Monoclinic MnFe5Ni6 from first principles

The starting structure is that of NiFe (P4/mmm), with 1/6 of the Fe replaced by Mn in one ordered arrangement.

Our DFT code relaxed the cell in PBEsol, with our DFT code's soft PAW datasets, plane waves to 420 eV, Gaussian smearing of 0.1 eV. That geometry also served for GAM (VASP). A copy was also relaxed with the machine-learned potential PET-OMat-S and r2SCAN (our DFT code).

Computing times, on virtual CPUs of a shared AMD EPYC server
Method | k-points | One run
PBEsol (our DFT code) | 8×8×8 | 1.8 min on 4 CPUs
GAM (VASP) | 8×8×8 | not given
r2SCAN (our DFT code) | 8×8×8 | 68 s on 4 CPUs
PET-OMat-S | n/a | 1.2 s on 1 CPU
PBEsol+DMFT (w2dynamics) | 8×8×8 | not given
One run is the wall time to compute the 12-atom cell from scratch, at fixed geometry with those k-points, plus any analysis of its bands, orbitals and charges, which differs between methods. DMFT's k-points and times are for primitive cells, which can have fewer atoms, and one run covers its bands and all the iterations of its loop.

The formation energy's elemental references include antiferromagnetic fcc Mn. GAM is a nonseparable gradient functional of the Minnesota family, made for molecules, including those with transition metals. The density of states is a broadened average over interpolated bands, and can be 20% or more from the value at the Fermi level itself. The spins were started parallel, and another order may lie lower.

Property | Method and value
Formation energy (eV/atom) | PBEsol gives −0.030, PET-OMat-S gives −0.050, r2SCAN gives −0.107
Spin moment per atom (μB) | PBEsol gives 1.54, r2SCAN gives 1.85, GAM gives 1.77
Volume per atom (Å³) | PBEsol gives 10.78, PET-OMat-S gives 11.29, r2SCAN gives 11.37
Bulk modulus (GPa) | PBEsol gives 193, PET-OMat-S gives 152
Density of states within 0.4 eV of E_F (states/eV per atom) | PBEsol gives 1.01, r2SCAN gives 0.65, GAM gives 0.75
Shear modulus (GPa) | PBEsol gives 102, PET-OMat-S gives 79

It has no band gap in PBEsol, and the states at the Fermi level are mainly Fe d and Ni d. Dynamical mean-field theory (PBEsol+DMFT in w2dynamics; U = 6.6 eV and J = 0.82 eV on Fe d; U = 6 eV and J = 0.76 eV on Mn d; U = 8.5 eV and J = 0.93 eV on Ni d) describes the paramagnet at 600 K. Such results depend on U and J. The paramagnet is a bad metal, in which d electrons of Mn and Fe scatter too strongly to form quasiparticles, so it has no mass enhancement. It has unscreened d moments of up to 3.0 μB.

At 0 K, PBEsol finds no imaginary vibration at the zone centre.

{"space_group": "C2/m (No. 12)", "abc_angstrom": [12.152, 4.937, 4.312], "angles": [90, 90.64, 90], "sites": [["Mn", "2d", 0, 0.5, 0.5], ["Fe", "4i", 0.8334, 0, 0.1655], ["Fe", "4i", 0.332, 0, 0.1618], ["Fe", "2c", 0, 0, 0.5], ["Ni", "4g", 0, 0.2492, 0], ["Ni", "8j", 0.1669, 0.2494, 0.335]]}